Crystal record: SrCaAg3 (Cmcm)

The starting structure is a calculated one from the Alexandria database (agm003729049).

Our DFT code relaxed the cell in r2SCAN, with our DFT code's soft PAW datasets, plane waves to 500 eV, Gaussian smearing of 0.1 eV. A copy was also relaxed with PBEsol (our DFT code) and the machine-learned potential PET-MAD-S 1.6.

Computing times, on virtual CPUs of a shared AMD EPYC server
Method | k-points | One run
r2SCAN (our DFT code) | 8×7×8 | 98 s on 2 CPUs
r2SCAN (VASP) | 8×7×8 | not given
PBEsol (our DFT code) | 8×7×8 | 1.8 min on 1 CPU
v2-sregTM (VASP) | 8×7×8 | not given
r2SCAN+SOC (our DFT code) | 8×7×8 | 1.7 min on 6 CPUs
HSE06 (our DFT code) | 8×7×8 | 63 s on 16 CPUs
PET-MAD-S 1.6 | n/a | under 1 s on 1 CPU
One run is the wall time to compute the 10-atom cell from scratch, at fixed geometry with those k-points, plus any analysis of its bands, orbitals and charges, which differs between methods.

The density of states is a broadened average over interpolated bands, and can be 20% or more from the value at the Fermi level itself.

data_SrCaAg3
_symmetry_space_group_name_H-M 'Cmcm'
_symmetry_Int_Tables_number 63
_cell_length_a 4.075
_cell_length_b 28.176
_cell_length_c 4.66
_cell_angle_alpha 90
_cell_angle_beta 90
_cell_angle_gamma 90
loop_
_atom_site_label
_atom_site_fract_x
_atom_site_fract_y
_atom_site_fract_z
Ca1 0 0.2067 0.25
Sr1 0 0.0741 0.75
Ag1 0 0.6229 0.25
Ag2 0 0.5254 0.25
Ag3 0 0.3218 0.25

Property | r2SCAN | PBEsol | PET-MAD-S 1.6
Formation energy (eV/atom) | −0.284 | −0.267 | −0.286
Volume per atom (Å³) | 26.75 | 25.72 | 26.69
Bulk modulus (GPa) | n/a | 42 | 41
Density of states at E_F (states/eV per atom) | 0.45 | 0.47 | n/a
Shear modulus (GPa) | n/a | 18 | 17
Debye temperature from elasticity (K) | n/a | 196 | 197
Highest phonon at Γ (cm⁻¹) | n/a | 176 | 178

It has no band gap in r2SCAN. It has none in HSE06 either.

At 0 K, PBEsol finds no imaginary vibration at the zone centre.